Relaxed structures: Sn5SSe4

Films of Sn5SSe4 with (100) faces were cut to different thicknesses. Each has the bulk's composition, and bare surfaces. Indices refer to the conventional cell of the ordered crystal (I4/mmm). On the cubic axes of the simpler crystal in which S and Se aren't told apart, (100) is of the type {110}. The in-plane lattice was held at the bulk's, and all atoms relaxed.

The (100) surface of Sn5SSe4 (I4/mmm), 4.2 Å film, relaxed in PBEsol:
20
Lattice="29.5272 0 0 0 4.1756 0 0 0 15.0878" pbc="T T F"
Sn 14.764 2.088 6.039
Sn 8.795 2.088 6.444
Sn 20.733 2.088 6.444
Se 11.823 2.088 6.507
Se 17.705 2.088 6.507
Sn 2.785 2.088 6.816
Sn 26.742 2.088 6.816
Se 5.831 2.088 6.877
Se 23.696 2.088 6.877
S 0 2.088 7.44
S 14.764 0 7.648
Se 8.933 0 8.211
Se 20.595 0 8.211
Sn 11.979 0 8.272
Sn 17.549 0 8.272
Se 2.941 0 8.581
Sn 5.969 0 8.644
Sn 23.558 0 8.644
Se 26.586 0 8.581
Sn 0 0 9.048

The (100) surface of Sn5SSe4 (I4/mmm), 4.2 Å film, relaxed in r2SCAN:
20
Lattice="29.8683 0 0 0 4.2253 0 0 0 15.0878" pbc="T T F"
Sn 14.934 2.113 6.016
Sn 8.859 2.113 6.398
Sn 21.009 2.113 6.398
Se 11.979 2.113 6.576
Se 17.889 2.113 6.576
Sn 2.78 2.113 6.768
Sn 27.088 2.113 6.768
Se 5.916 2.113 6.936
Se 23.953 2.113 6.936
S 0 2.113 7.466
S 14.934 0 7.622
Se 9.018 0 8.151
Se 20.85 0 8.151
Sn 12.154 0 8.319
Sn 17.715 0 8.319
Se 2.955 0 8.512
Se 26.914 0 8.512
Sn 6.075 0 8.689
Sn 23.794 0 8.689
Sn 0 0 9.072

The (100) surface of Sn5SSe4 (I4/mmm), 6.3 Å film, relaxed in PBEsol:
30
Lattice="29.5272 0 0 0 4.1756 0 0 0 17.1756" pbc="T T F"
Sn 2.663 2.088 6.578
Se 6.005 2.088 6.591
Sn 8.645 2.088 6.568
Sn 14.764 2.088 6.638
Sn 20.882 2.088 6.568
Se 23.522 2.088 6.591
Sn 26.865 2.088 6.578
S 0 2.088 6.694
Se 11.934 2.088 6.705
Se 17.593 2.088 6.705
Sn 0 0 8.588
Se 2.902 0 8.588
Sn 5.924 0 8.588
Se 8.858 0 8.588
Sn 11.924 0 8.588
S 14.764 0 8.588
Sn 17.603 0 8.588
Se 20.669 0 8.588
Sn 23.604 0 8.588
Se 26.625 0 8.588
S 0 2.088 10.481
Se 11.934 2.088 10.471
Sn 14.764 2.088 10.537
Se 17.593 2.088 10.471
Sn 2.663 2.088 10.598
Se 6.005 2.088 10.585
Sn 8.645 2.088 10.607
Sn 20.882 2.088 10.607
Se 23.522 2.088 10.585
Sn 26.865 2.088 10.598

The (100) surface of Sn5SSe4 (I4/mmm), 6.3 Å film, relaxed in r2SCAN:
30
Lattice="29.8683 0 0 0 4.2253 0 0 0 17.1756" pbc="T T F"
Sn 2.619 2.113 6.538
Sn 8.682 2.113 6.545
Sn 21.186 2.113 6.545
Sn 27.25 2.113 6.538
Se 6.096 2.113 6.575
Sn 14.934 2.113 6.559
Se 23.772 2.113 6.575
S 0 2.113 6.676
Se 12.11 2.113 6.747
Se 17.758 2.113 6.747
Sn 0 0 8.588
Se 2.902 0 8.588
Sn 5.992 0 8.588
Se 8.955 0 8.588
Sn 12.134 0 8.588
S 14.934 0 8.588
Sn 17.734 0 8.588
Se 20.913 0 8.588
Sn 23.877 0 8.588
Se 26.966 0 8.588
Se 12.11 2.113 10.428
Se 17.758 2.113 10.428
S 0 2.113 10.499
Sn 2.619 2.113 10.637
Se 6.096 2.113 10.601
Sn 8.682 2.113 10.631
Sn 14.934 2.113 10.616
Sn 21.186 2.113 10.631
Se 23.772 2.113 10.601
Sn 27.25 2.113 10.637

The (100) surface of Sn5SSe4 (I4/mmm), 8.4 Å film, relaxed in PBEsol:
40
Lattice="29.5272 0 0 0 4.1756 0 0 0 19.2634" pbc="T T F"
Sn 14.764 2.088 5.71
Se 11.775 2.088 6.054
Se 17.752 2.088 6.054
Sn 8.807 2.088 6.273
Sn 20.72 2.088 6.273
Se 5.797 2.088 6.838
Se 23.731 2.088 6.838
Sn 2.812 2.088 7.039
Sn 26.715 2.088 7.039
S 14.764 0 7.319
S 0 2.088 7.662
Sn 11.948 0 7.857
Sn 17.58 0 7.857
Se 8.994 0 8.052
Se 20.533 0 8.052
Sn 6.001 0 8.62
Sn 23.527 0 8.62
Se 3.005 0 8.834
Se 26.523 0 8.834
Sn 0 0 9.277
Sn 14.764 2.088 9.986
Se 11.759 2.088 10.429
Se 17.768 2.088 10.429
Sn 8.763 2.088 10.644
Sn 20.764 2.088 10.644
Se 5.77 2.088 11.212
Se 23.758 2.088 11.212
Sn 2.816 2.088 11.406
Sn 26.711 2.088 11.406
S 14.764 0 11.601
S 0 2.088 11.944
Sn 11.952 0 12.224
Sn 17.576 0 12.224
Se 8.967 0 12.425
Se 20.56 0 12.425
Sn 5.956 0 12.99
Sn 23.571 0 12.99
Se 2.989 0 13.21
Se 26.539 0 13.21
Sn 0 0 13.554
